Crystal record: Ni6MnCoB8 (Cm)

This crystal was modelled from Fe3CoB4 (Pm; itself made from FeB by substitution) by replacing Fe by Ni, then replacing 50% of the Co by Mn in an ordered pattern.

PBEsol: plane-wave DFT (VASP), gave the structure
MACE-MPA-0: machine-learned potential, relaxed for itself

Computing times, on virtual CPUs of a shared server
Method | k-points | One run
PBEsol (VASP) | 7×7×7 | not given
SCAN (GPAW) | 7×7×7 | 28 min on 8 CPUs
MACE-MPA-0 | n/a | under 1 s on 1 CPU
One run is the wall time to compute the 16-atom cell from scratch, at fixed geometry with those k-points, plus any analysis of its bands, orbitals and charges, which differs between methods.

The density of states is a broadened average over interpolated bands, and can be 20% or more from the value at the Fermi level itself. The properties listed below are for a state with no moment on Co, Mn or Ni. The formation energy's elemental references include antiferromagnetic fcc Mn.

The crystal is monoclinic (Cm). Its primitive cell in POSCAR format:
Ni6MnCoB8
1.0
-3.9125 2.966 -0.0041
3.9125 2.966 0.0041
-0.0046 2.966 -5.3817
B Ni Mn Co
8 6 1 1
Direct
0.8293 0.7101 0.9599
0.33 0.2108 0.9599
0.428 0.5426 0.0294
0.9275 0.042 0.0305
0.0387 0.4228 0.5385
0.5474 0.9192 0.5333
0.2028 0.8265 0.4735
0.7 0.3237 0.4735
0.1471 0.5287 0.8256
0.6457 0.0273 0.8256
0.0973 0.7196 0.183
0.6037 0.2181 0.1782
0.5273 0.6501 0.3168
0.0331 0.1559 0.3168
0.7214 0.5996 0.679
0.2207 0.1029 0.6764

Property | Method and value
Formation energy (eV/atom) | PBEsol gives −0.364, MACE-MPA-0 gives −0.282
Volume per atom (Å³) | PBEsol gives 7.81, MACE-MPA-0 gives 7.95
Bulk modulus (GPa) | MACE-MPA-0 gives 240
Density of states within 0.4 eV of E_F (states/eV per atom) | PBEsol gives 0.43

It has no band gap in PBEsol.

At 0 K, MACE-MPA-0 finds no imaginary vibration in a supercell of 64 atoms.